Relaxed structures: InGaNAs

In InGaNAs, every In atom was replaced by Al or Sb. Each began in the structure of InGaNAs, and the atoms and the lattice relaxed within its symmetry.

AlGaNAs (P3m1), relaxed in PBEsol (Quantum ESPRESSO):
{"group": "P3m1", "cell": {"a": 3.54, "c": 11.992}, "sites": [["Al", "1a", 0, 0, 0.222], ["Al", "1c", "2/3", "1/3", 0.5232], ["As", "1c", "2/3", "1/3", 0.3184], ["As", "1c", "2/3", "1/3", 0.8166], ["Ga", "1a", 0, 0, 0.7232], ["Ga", "1c", "2/3", "1/3", 0.0227], ["N", "1a", 0, 0, 0.0645], ["N", "1a", 0, 0, 0.5595]]}
